Monoclinic Li8SrMgB4O12 from first principles

Li8SrMgB4O12 was built from Li4CaB2O6 (Pnnm) by replacing 50% of the Ca by Sr in an ordered pattern, then replacing Ca by Mg.

How was it computed?
The geometry is from PBE (Quantum ESPRESSO, 45 Ry cutoff) under symmetry constraints. Single-point runs followed with the hybrid HSE06@PBE (GPAW). Values from the machine-learned potential MACE-MPA-0 follow a separate relaxation.

Computing times, on virtual CPUs of a shared server
Method | k-points | One run
PBE (Quantum ESPRESSO) | 3×2×6 | 2.9 min on 6 CPUs
SCAN (VASP) | 3×2×6 | not given
HSE06@PBE (GPAW) | 2×1×3 | not given
MACE-MPA-0 | n/a | 1.1 s on 1 CPU
One run is the wall time to compute the 26-atom cell from scratch, at fixed geometry with those k-points, plus any analysis of its bands, orbitals and charges, which differs between methods.

Where are the atoms?
data_Li8SrMgB4O12
_symmetry_space_group_name_H-M 'P2/m'
_symmetry_Int_Tables_number 10
_cell_length_a 8.274
_cell_length_b 3.413
_cell_length_c 9.305
_cell_angle_alpha 90
_cell_angle_beta 91.73
_cell_angle_gamma 90
loop_
_atom_site_label
_atom_site_fract_x
_atom_site_fract_y
_atom_site_fract_z
Li1 0.5107 0 0.178
Li2 0.0017 0.5 0.2925
Li3 0.7134 0.5 0.039
Li4 0.1491 0 0.4455
B1 0.2526 0.5 0.2055
B2 0.2235 0 0.7169
O1 0.2295 0.5 0.3524
O2 0.7684 0 0.1322
O3 0.4028 0.5 0.1458
O4 0.0758 0 0.644
O5 0.6352 0 0.3586
O6 0.113 0.5 0.1112
Sr1 0.5 0.5 0.5
Mg1 0 0 0

What does the calculation predict?
Method | Band gap (eV) | Formation energy (eV/atom) | Volume per atom (Å³) | Bulk modulus (GPa)
PBE | 4.59 | −2.402 | 10.10 | n/a
HSE06@PBE | 6.27 | n/a | n/a | n/a
MACE-MPA-0 | n/a | −2.517 | 10.25 | 76

In PBE the gap is indirect; the valence edge is mainly O p.

What is known of its stability?
At 0 K, MACE-MPA-0 finds no imaginary vibration in a supercell of 52 atoms.